Relaxed structures: YAuPb

In YAuPb, every Au atom was replaced by Zn, Ga or Cd. Each began in the structure of YAuPb, and the atoms and the lattice relaxed within its symmetry.

YAuPb (F-43m), relaxed in PBEsol (VASP):
{"group": "F-43m", "cell": {"a": 6.736}, "sites": [["Au", "4d", 0.25, 0.25, 0.75], ["Pb", "4a", 0, 0, 0], ["Y", "4b", 0, 0, 0.5]]}

YAuPb (F-43m), relaxed in LDA (GPAW):
{"group": "F-43m", "cell": {"a": 6.666}, "sites": [["Au", "4d", 0.25, 0.25, 0.75], ["Pb", "4a", 0, 0, 0], ["Y", "4b", 0, 0, 0.5]]}

YZnPb (F-43m), relaxed in LDA (GPAW):
{"group": "F-43m", "cell": {"a": 6.547}, "sites": [["Pb", "4a", 0, 0, 0], ["Y", "4b", 0, 0, 0.5], ["Zn", "4d", 0.25, 0.25, 0.75]]}

YGaPb (F-43m), unstable to distortion according to a learned potential, relaxed in LDA (GPAW):
{"group": "F-43m", "cell": {"a": 6.734}, "sites": [["Ga", "4d", 0.25, 0.25, 0.75], ["Pb", "4a", 0, 0, 0], ["Y", "4b", 0, 0, 0.5]]}

YCdPb (F-43m), relaxed in LDA (GPAW):
{"group": "F-43m", "cell": {"a": 6.835}, "sites": [["Cd", "4d", 0.25, 0.25, 0.75], ["Pb", "4a", 0, 0, 0], ["Y", "4b", 0, 0, 0.5]]}

YZnPb (F-43m), held on the lattice of YAuPb, relaxed in PBEsol (VASP):
{"group": "F-43m", "cell": {"a": 6.736}, "sites": [["Pb", "4a", 0, 0, 0], ["Y", "4b", 0, 0, 0.5], ["Zn", "4d", 0.25, 0.25, 0.75]]}

YZnPb (F-43m), held on the lattice of YAuPb, relaxed in LDA (GPAW):
{"group": "F-43m", "cell": {"a": 6.666}, "sites": [["Pb", "4a", 0, 0, 0], ["Y", "4b", 0, 0, 0.5], ["Zn", "4d", 0.25, 0.25, 0.75]]}
